Crystal record: Hf2TaC2N (P3m1)

This crystal was built from Hf2ZrC2N (P3m1; itself made from HfC by substitution) by replacing Zr by Ta.

How was it computed?
We optimised the atoms and lattice with plane-wave PBEsol, keeping the symmetry. For comparison we relaxed it with the machine-learned potential PET-OMAD-S.

Computing times, on virtual CPUs of a shared Intel Xeon (Granite Rapids) server
Method | k-points | One run
PBEsol | 12×12×4 | 55 s on 1 CPU
r2SCAN | 12×12×4 | 37 s on 1 CPU
PET-OMAD-S | n/a | under 1 s on 1 CPU
One run is the wall time to compute the 6-atom cell from scratch, at fixed geometry with those k-points, plus any analysis of its bands, orbitals and charges, which differs between methods.

The formation energy's elemental references include diamond-cubic C. The plasma energy is the unscreened one, from the bands' slopes on the Fermi surface, which was sampled on a fine grid of its own, and not on the k-mesh. It is not the plasmon's energy, which is shifted by transitions between bands. Among metals that have been measured, Drude fits to optical data mostly come within 10% of such values for simple and noble metals. They are up to about 40% lower for transition metals and their compounds, and lower still for strongly correlated ones. The mean over directions is a root mean square. Spin-orbit coupling can matter with Hf and Ta: in tests on metals with 5d elements, it lowered the plasma energy by 5% typically and 17% at most. The resistivity is only the part that phonons cause in a perfect, ordered crystal, by the Boltzmann equation with harmonic phonons and no thermal expansion. In tests, half of 39 compounds measured 1.2 to 2 times PBEsol's, in part from their defects. A third measured more, carbides often several times as much, and a few somewhat less. Spin-orbit coupling is left out, and can matter with Hf or Ta: in tests with Ta, W, Re, Ir and Pt, leaving it out put the resistivity 4 to 36% low. The mean over directions is the inverse of the mean conductivity, and is near a polycrystal's value.

What does the calculation predict?
Property | Method and value
Formation energy (eV/atom) | PBEsol gives −1.155, PET-OMAD-S gives −1.205
Volume per atom (Å³) | PBEsol gives 11.57, PET-OMAD-S gives 11.54
Resistivity from phonons at 300 K (mean over directions), in μΩ cm | PBEsol gives 28.9
Drude plasma energy (mean over directions), in eV | PBEsol gives 5.54

It has no band gap in PBEsol, and the states at the Fermi level are mainly Ta d and Hf d.

What is known of its stability?
At 0 K, PBEsol finds no imaginary vibration in a supercell of 108 atoms.

Where are the atoms?
{"space_group": "P3m1 (No. 156)", "abc_angstrom": [3.204, 3.204, 7.808], "angles": [90, 90, 120], "sites": [["C", "1b", 0.3333, 0.6667, 0.8225], ["C", "1c", 0.6667, 0.3333, 0.1718], ["N", "1a", 0, 0, 0.506], ["Ta", "1c", 0.6667, 0.3333, 0.6716], ["Hf", "1a", 0, 0, 0.9954], ["Hf", "1b", 0.3333, 0.6667, 0.3327]]}